Relaxed structures: ZnO

In ZnO, one Zn atom in 27 was replaced by Sc, Hf or Ta. All runs used one cell of 54 atoms, in which the atoms and the lattice relaxed.

Sc substituting for Zn in ZnO (Fm-3m), 1 in 27, relaxed in r2SCAN:
{"group": "Fm-3m", "cell": {"a": 12.871}, "sites": [["O", "4b", 0, 0, 0.5], ["O", "24e", 0, 0, 0.1648], ["O", "32f", 0.1662, 0.1662, 0.1662], ["O", "48i", 0, 0.1663, 0.3337], ["Sc", "4a", 0, 0, 0], ["Zn", "24e", 0, 0, 0.334], ["Zn", "32f", 0.1668, 0.1668, 0.3332], ["Zn", "48h", 0, 0.1689, 0.1689]]}

Sc substituting for Zn in ZnO (Fm-3m), 1 in 27, relaxed in PBEsol:
{"group": "Fm-3m", "cell": {"a": 12.858}, "sites": [["O", "4b", 0, 0, 0.5], ["O", "24e", 0, 0, 0.1647], ["O", "32f", 0.1662, 0.1662, 0.1662], ["O", "48i", 0, 0.1663, 0.3337], ["Sc", "4a", 0, 0, 0], ["Zn", "24e", 0, 0, 0.3339], ["Zn", "32f", 0.1668, 0.1668, 0.3332], ["Zn", "48h", 0, 0.1688, 0.1688]]}

Sc substituting for Zn in ZnO (Fm-3m), 1 in 27, relaxed in r2SCAN+rVV10:
{"group": "Fm-3m", "cell": {"a": 12.832}, "sites": [["O", "4b", 0, 0, 0.5], ["O", "24e", 0, 0, 0.1649], ["O", "32f", 0.1662, 0.1662, 0.1662], ["O", "48i", 0, 0.1663, 0.3337], ["Sc", "4a", 0, 0, 0], ["Zn", "24e", 0, 0, 0.334], ["Zn", "32f", 0.1668, 0.1668, 0.3332], ["Zn", "48h", 0, 0.1689, 0.1689]]}

Hf substituting for Zn in ZnO (Fm-3m), 1 in 27, relaxed in r2SCAN:
{"group": "Fm-3m", "cell": {"a": 12.94}, "sites": [["Hf", "4a", 0, 0, 0], ["O", "4b", 0, 0, 0.5], ["O", "24e", 0, 0, 0.1621], ["O", "32f", 0.1657, 0.1657, 0.1657], ["O", "48i", 0, 0.1658, 0.3342], ["Zn", "24e", 0, 0, 0.3352], ["Zn", "32f", 0.167, 0.167, 0.333], ["Zn", "48h", 0, 0.1709, 0.1709]]}

Hf substituting for Zn in ZnO (Fm-3m), 1 in 27, relaxed in PBEsol:
{"group": "Fm-3m", "cell": {"a": 12.925}, "sites": [["Hf", "4a", 0, 0, 0], ["O", "4b", 0, 0, 0.5], ["O", "24e", 0, 0, 0.1623], ["O", "32f", 0.1656, 0.1656, 0.1656], ["O", "48i", 0, 0.1657, 0.3343], ["Zn", "24e", 0, 0, 0.3351], ["Zn", "32f", 0.167, 0.167, 0.333], ["Zn", "48h", 0, 0.1709, 0.1709]]}

Hf substituting for Zn in ZnO (Fm-3m), 1 in 27, relaxed in r2SCAN+rVV10:
{"group": "Fm-3m", "cell": {"a": 12.9}, "sites": [["Hf", "4a", 0, 0, 0], ["O", "4b", 0, 0, 0.5], ["O", "24e", 0, 0, 0.1624], ["O", "32f", 0.1657, 0.1657, 0.1657], ["O", "48i", 0, 0.1658, 0.3342], ["Zn", "24e", 0, 0, 0.3351], ["Zn", "32f", 0.167, 0.167, 0.333], ["Zn", "48h", 0, 0.1709, 0.1709]]}

Ta substituting for Zn in ZnO (Fm-3m), 1 in 27, relaxed in r2SCAN:
{"group": "Fm-3m", "cell": {"a": 12.953}, "sites": [["O", "4b", 0, 0, 0.5], ["O", "24e", 0, 0, 0.1575], ["O", "32f", 0.1654, 0.1654, 0.1654], ["O", "48i", 0, 0.1653, 0.3347], ["Ta", "4a", 0, 0, 0], ["Zn", "24e", 0, 0, 0.336], ["Zn", "32f", 0.1671, 0.1671, 0.3329], ["Zn", "48h", 0, 0.1712, 0.1712]]}

Ta substituting for Zn in ZnO (Fm-3m), 1 in 27, relaxed in PBEsol:
{"group": "Fm-3m", "cell": {"a": 12.944}, "sites": [["O", "4b", 0, 0, 0.5], ["O", "24e", 0, 0, 0.1568], ["O", "32f", 0.1651, 0.1651, 0.1651], ["O", "48i", 0, 0.1651, 0.3349], ["Ta", "4a", 0, 0, 0], ["Zn", "24e", 0, 0, 0.3361], ["Zn", "32f", 0.1671, 0.1671, 0.3329], ["Zn", "48h", 0, 0.1713, 0.1713]]}

Ta substituting for Zn in ZnO (Fm-3m), 1 in 27, relaxed in r2SCAN+rVV10:
{"group": "Fm-3m", "cell": {"a": 12.906}, "sites": [["O", "4b", 0, 0, 0.5], ["O", "24e", 0, 0, 0.1585], ["O", "32f", 0.1655, 0.1655, 0.1655], ["O", "48i", 0, 0.1654, 0.3346], ["Ta", "4a", 0, 0, 0], ["Zn", "24e", 0, 0, 0.3357], ["Zn", "32f", 0.1671, 0.1671, 0.3329], ["Zn", "48h", 0, 0.171, 0.171]]}
